Relaxed structures: Pb2Ta2O7

Hydrostatic pressure was applied to Pb2Ta2O7. The atoms and the lattice relaxed at each pressure.

Pb2Ta2O7 (Fd-3m), at 3 GPa, relaxed in PBE (Quantum ESPRESSO):
{"group": "Fd-3m", "origin": 2, "cell": {"a": 10.744}, "sites": [["O", "8b", 0.125, 0.125, 0.625], ["O", "48f", 0.0605, 0.375, 0.375], ["Pb", "16d", 0, 0, 0.5], ["Ta", "16c", 0, 0, 0]]}

Pb2Ta2O7 (Fd-3m), at 6 GPa, relaxed in PBE (Quantum ESPRESSO):
{"group": "Fd-3m", "origin": 2, "cell": {"a": 10.683}, "sites": [["O", "8b", 0.125, 0.125, 0.625], ["O", "48f", 0.0614, 0.375, 0.375], ["Pb", "16d", 0, 0, 0.5], ["Ta", "16c", 0, 0, 0]]}

Pb2Ta2O7 (Fd-3m), at 12 GPa, relaxed in PBE (Quantum ESPRESSO):
{"group": "Fd-3m", "origin": 2, "cell": {"a": 10.571}, "sites": [["O", "8b", 0.125, 0.125, 0.625], ["O", "48f", 0.0631, 0.375, 0.375], ["Pb", "16d", 0, 0, 0.5], ["Ta", "16c", 0, 0, 0]]}
